Relaxed structures: MgCd6Se6Te

One point defect at a time was put into MgCd6Se6Te: Cd vacancy (site 5 of 6); Mg-on-Cd antisite (site 5 of 6); Cd vacancy (site 6 of 6). The perfect cell has 42 atoms. Its lattice was held, and the atoms relaxed.

A neutral Cd vacancy (site 5 of 6) in MgCd6Se6Te (R3m), 42-atom cell, relaxed in r2SCAN:
41
Lattice="0 -7.5654 0 -6.5518 -3.7827 0 0 2.5218 -24.9418" pbc="T T T"
Mg -4.368 -5.048 -24.663
Mg -0.004 -5.042 -24.664
Mg -2.18 -1.259 -24.664
Se -4.368 -5.045 -22.103
Se -0.002 -5.042 -22.103
Se -2.182 -1.259 -22.103
Cd -4.368 -7.567 -21.137
Cd -6.55 -3.781 -21.138
Cd -2.186 -3.781 -21.138
Se -4.368 -7.666 -18.525
Se -6.466 -3.73 -18.525
Se -2.27 -3.73 -18.525
Cd -6.55 -6.301 -17.85
Cd -2.186 -6.301 -17.85
Se -4.368 -2.524 -15.34
Se -2.184 -6.305 -15.141
Se 0 -2.522 -15.141
Cd -6.484 -8.866 -14.384
Cd -4.368 -4.967 -14.383
Cd -2.252 -1.3 -14.384
Se -6.547 -8.83 -11.678
Se -4.368 -5.039 -11.677
Se -2.189 -1.265 -11.678
Cd -4.368 -7.566 -10.817
Cd -2.183 -3.784 -10.817
Cd -0.001 -0.001 -10.817
Se -4.368 -7.564 -8.134
Se -2.182 -3.784 -8.134
Se -0.002 -0.001 -8.134
Cd -2.185 -6.305 -7.251
Cd -4.368 -2.523 -7.257
Cd 0.001 -2.522 -7.251
Se -6.551 -6.304 -4.58
Se -2.185 -6.304 -4.58
Se -4.368 -2.523 -4.584
Cd -6.551 -8.827 -3.681
Cd -4.368 -5.042 -3.674
Cd -2.185 -1.261 -3.681
Te -4.368 -5.044 -0.836
Te 0 -5.044 -0.844
Te -2.184 -1.261 -0.844

A neutral Cd vacancy (site 5 of 6) in MgCd6Se6Te (R3m), 42-atom cell, relaxed in PBEsol:
41
Lattice="0 -7.5032 0 -6.4979 -3.7516 0 0 2.5011 -24.7603" pbc="T T T"
Mg -4.332 -5.008 -24.457
Mg -0.004 -5.002 -24.457
Mg -2.162 -1.25 -24.457
Se -4.332 -5.005 -21.898
Se -0.002 -5.001 -21.897
Se -2.164 -1.249 -21.897
Cd -4.332 -7.504 -20.94
Cd -2.167 -3.752 -20.94
Cd 0.001 0 -20.94
Se -4.332 -7.635 -18.347
Se -6.385 -3.683 -18.347
Se -2.279 -3.683 -18.347
Cd -6.496 -6.249 -17.725
Cd -2.168 -6.249 -17.725
Se -4.332 -2.502 -15.306
Se -2.166 -6.252 -15.031
Se 0 -2.501 -15.031
Cd -6.416 -8.8 -14.298
Cd -4.332 -4.908 -14.297
Cd -2.248 -1.297 -14.298
Se -6.491 -8.758 -11.615
Se -4.332 -4.994 -11.614
Se -2.173 -1.255 -11.615
Cd -4.332 -7.5 -10.754
Cd -2.163 -3.753 -10.755
Cd -0.003 -0.001 -10.755
Se -4.332 -7.501 -8.091
Se -2.163 -3.753 -8.091
Se -0.003 -0.001 -8.091
Cd -2.167 -6.252 -7.211
Cd -4.332 -2.502 -7.219
Cd 0.001 -2.501 -7.211
Se -6.497 -6.252 -4.558
Se -2.167 -6.252 -4.558
Se -4.332 -2.503 -4.564
Cd -6.497 -8.755 -3.667
Cd -4.332 -5.001 -3.658
Cd -2.167 -1.251 -3.667
Te 0 -5.004 -0.856
Te -2.166 -1.252 -0.856
Te -4.332 -5.003 -0.846

A neutral Mg-on-Cd antisite (site 5 of 6) in MgCd6Se6Te (R3m), 42-atom cell, relaxed in r2SCAN:
42
Lattice="0 -7.5654 0 -6.5518 -3.7827 0 0 2.5218 -24.9418" pbc="T T T"
Mg -4.368 -5.046 -24.731
Mg -0.002 -5.043 -24.731
Mg -2.182 -1.26 -24.731
Se -4.368 -5.051 -22.156
Se -0.006 -5.04 -22.156
Se -2.178 -1.258 -22.156
Cd -4.368 -7.572 -21.272
Cd -6.547 -3.78 -21.272
Cd -2.189 -3.78 -21.272
Se -4.368 -7.622 -18.616
Se -6.503 -3.754 -18.616
Se -2.233 -3.754 -18.616
Cd -2.184 -6.304 -17.793
Mg -4.368 -2.522 -17.786
Cd 0 -2.522 -17.793
Se -4.368 -2.522 -15.204
Se -2.184 -6.305 -15.135
Se 0 -2.522 -15.135
Cd -6.539 -8.834 -14.284
Cd -4.368 -5.029 -14.284
Cd -2.197 -1.268 -14.284
Se -6.548 -8.828 -11.627
Se -4.368 -5.039 -11.627
Se -2.187 -1.263 -11.627
Cd -4.368 -7.562 -10.756
Cd -2.181 -3.784 -10.756
Cd -0.003 -0.001 -10.756
Se -4.368 -7.565 -8.098
Se -2.183 -3.783 -8.098
Se -0.001 0 -8.098
Cd -2.184 -6.304 -7.226
Cd -4.368 -2.522 -7.229
Cd 0 -2.521 -7.226
Se -6.551 -6.304 -4.568
Se -2.185 -6.304 -4.568
Se -4.368 -2.523 -4.57
Cd -4.368 -5.043 -3.683
Cd 0.001 -5.044 -3.688
Cd -2.184 -1.261 -3.688
Te -4.368 -5.044 -0.851
Te 0 -5.044 -0.858
Te -2.184 -1.261 -0.858

A neutral Mg-on-Cd antisite (site 5 of 6) in MgCd6Se6Te (R3m), 42-atom cell, relaxed in PBEsol:
42
Lattice="0 -7.5032 0 -6.4979 -3.7516 0 0 2.5011 -24.7603" pbc="T T T"
Mg -4.332 -5.004 -24.549
Mg -0.002 -5.002 -24.549
Mg -2.164 -1.25 -24.549
Se -4.332 -5.007 -21.978
Se -0.004 -5 -21.978
Se -2.162 -1.248 -21.978
Cd -4.332 -7.507 -21.108
Cd -6.495 -3.75 -21.108
Cd -2.169 -3.75 -21.108
Se -4.332 -7.544 -18.475
Se -6.462 -3.731 -18.475
Se -2.202 -3.731 -18.475
Cd -2.166 -6.253 -17.653
Cd 0 -2.501 -17.653
Mg -4.332 -2.501 -17.649
Se -4.332 -2.501 -15.072
Se -2.166 -6.253 -15.017
Se 0 -2.501 -15.017
Cd -6.487 -8.76 -14.173
Cd -4.332 -4.99 -14.173
Cd -2.176 -1.257 -14.173
Se -6.495 -8.755 -11.538
Se -4.332 -4.999 -11.538
Se -2.168 -1.252 -11.538
Cd -4.332 -7.501 -10.678
Cd -2.164 -3.752 -10.678
Cd -0.002 -0.001 -10.678
Se -4.332 -7.503 -8.043
Se -2.165 -3.752 -8.043
Se -0.001 0 -8.043
Cd -2.166 -6.252 -7.181
Cd -4.332 -2.501 -7.184
Cd 0 -2.501 -7.181
Se -6.497 -6.252 -4.546
Se -2.167 -6.252 -4.546
Se -4.332 -2.502 -4.548
Cd -4.332 -5.001 -3.674
Cd 0 -5.002 -3.678
Cd -2.166 -1.25 -3.678
Te -4.332 -5.002 -0.873
Te 0 -5.002 -0.878
Te -2.166 -1.251 -0.878

A neutral Cd vacancy (site 6 of 6) in MgCd6Se6Te (R3m), 42-atom cell, relaxed in r2SCAN:
41
Lattice="0 -7.5654 0 -6.5518 -3.7827 0 0 2.5218 -24.9418" pbc="T T T"
Mg 0 -5.052 -24.575
Mg -4.374 -5.041 -24.576
Mg -2.178 -1.259 -24.576
Se 0 -5.125 -22.05
Se -4.437 -5.001 -22.05
Se -2.115 -1.219 -22.05
Cd -4.369 -7.563 -21.347
Cd -2.183 -3.781 -21.347
Se 0 0 -18.851
Se -4.368 -7.565 -18.646
Se -2.184 -3.782 -18.646
Cd -2.114 -6.344 -17.894
Cd -4.438 -2.561 -17.894
Cd 0 -2.441 -17.893
Se -2.179 -6.308 -15.188
Se -4.373 -2.525 -15.188
Se 0 -2.516 -15.187
Cd -4.366 -5.044 -14.332
Cd 0 -5.042 -14.332
Cd -2.185 -1.261 -14.332
Se -4.366 -5.045 -11.648
Se 0 -5.042 -11.648
Se -2.186 -1.262 -11.648
Cd -4.368 -7.565 -10.771
Cd -2.183 -3.782 -10.771
Cd 0 0 -10.778
Se -4.369 -7.565 -8.099
Se -2.183 -3.782 -8.099
Se 0 -0.001 -8.104
Cd -2.183 -6.305 -7.218
Cd -4.369 -2.522 -7.218
Cd 0 -2.521 -7.213
Se -2.184 -6.305 -4.553
Se -4.368 -2.522 -4.553
Se 0 -2.522 -4.546
Cd -4.365 -5.043 -3.645
Cd 0 -5.046 -3.644
Cd -2.186 -1.26 -3.645
Te -4.366 -5.044 -0.815
Te 0 -5.047 -0.815
Te -2.186 -1.261 -0.815

A neutral Cd vacancy (site 6 of 6) in MgCd6Se6Te (R3m), 42-atom cell, relaxed in PBEsol:
41
Lattice="0 -7.5032 0 -6.4979 -3.7516 0 0 2.5011 -24.7603" pbc="T T T"
Mg -4.337 -5.003 -24.345
Mg 0 -5.013 -24.345
Mg -2.161 -1.251 -24.345
Se 0 -5.13 -21.823
Se -4.444 -4.935 -21.824
Se -2.054 -1.183 -21.824
Cd -4.333 -7.5 -21.205
Cd -2.165 -3.749 -21.205
Se 0 0.002 -18.779
Se -4.332 -7.501 -18.514
Se -2.166 -3.749 -18.514
Cd -2.086 -6.296 -17.778
Cd -4.412 -2.544 -17.778
Cd 0 -2.407 -17.779
Se -2.159 -6.256 -15.096
Se -4.339 -2.504 -15.096
Se 0 -2.492 -15.095
Cd -4.329 -5.003 -14.238
Cd 0 -4.998 -14.238
Cd -2.169 -1.251 -14.238
Se -4.329 -5.003 -11.575
Se 0 -4.999 -11.575
Se -2.169 -1.251 -11.575
Cd -4.333 -7.502 -10.7
Cd -2.165 -3.751 -10.7
Cd 0 0 -10.709
Se 0 -0.002 -8.053
Se -4.333 -7.503 -8.046
Se -2.165 -3.752 -8.046
Cd -2.165 -6.254 -7.171
Cd -4.333 -2.503 -7.171
Cd 0 -2.5 -7.164
Se -2.166 -6.254 -4.522
Se -4.332 -2.502 -4.522
Se 0 -2.502 -4.515
Cd -4.329 -5.002 -3.62
Cd 0 -5.006 -3.619
Cd -2.169 -1.25 -3.62
Te -4.329 -5.004 -0.815
Te 0 -5.009 -0.814
Te -2.169 -1.252 -0.815
